Relaxed structures: Ge8S2Se5Te

In Ge8S2Se5Te, every Ge atom was replaced by Cd, Sn or Pb. Each began in the structure of Ge8S2Se5Te, and the atoms and the lattice relaxed within its symmetry.

Ge8S2Se5Te (Pm), relaxed in rev-vdW-DF2 (VASP):
{"group": "Pm", "cell": {"a": 8.797, "b": 3.884, "c": 10.995, "beta": 90.45}, "sites": [["Ge", "1a", 0.3088, 0, 0.368], ["Ge", "1a", 0.4344, 0, 0.8763], ["Ge", "1a", 0.7832, 0, 0.3681], ["Ge", "1a", 0.9427, 0, 0.8849], ["Ge", "1b", 0.064, 0.5, 0.1104], ["Ge", "1b", 0.1966, 0.5, 0.6357], ["Ge", "1b", 0.5675, 0.5, 0.1203], ["Ge", "1b", 0.6921, 0.5, 0.6275], ["S", "1a", 0.7457, 0, 0.1489], ["S", "1b", 0.2551, 0.5, 0.8529], ["Se", "1a", 0.2595, 0, 0.1353], ["Se", "1a", 0.4953, 0, 0.6447], ["Se", "1a", 0.9995, 0, 0.656], ["Se", "1b", 0.5046, 0.5, 0.352], ["Se", "1b", 0.7464, 0.5, 0.8601], ["Te", "1b", 0.0046, 0.5, 0.3589]]}

Sn8S2Se5Te (Pm), held on the lattice of Ge8S2Se5Te, relaxed in rev-vdW-DF2 (VASP):
{"group": "Pm", "cell": {"a": 8.756, "b": 3.892, "c": 11.073, "beta": 90.41}, "sites": [["S", "1a", 0.7617, 0, 0.1433], ["S", "1b", 0.2396, 0.5, 0.8588], ["Se", "1a", 0.2682, 0, 0.1371], ["Se", "1a", 0.488, 0, 0.6412], ["Se", "1a", 0.989, 0, 0.6448], ["Se", "1b", 0.512, 0.5, 0.3549], ["Se", "1b", 0.7374, 0.5, 0.8625], ["Sn", "1a", 0.2917, 0, 0.3857], ["Sn", "1a", 0.4438, 0, 0.8871], ["Sn", "1a", 0.764, 0, 0.3795], ["Sn", "1a", 0.9588, 0, 0.8873], ["Sn", "1b", 0.0486, 0.5, 0.1056], ["Sn", "1b", 0.2142, 0.5, 0.6238], ["Sn", "1b", 0.5599, 0.5, 0.1077], ["Sn", "1b", 0.7119, 0.5, 0.6164], ["Te", "1b", 0.0112, 0.5, 0.3646]]}
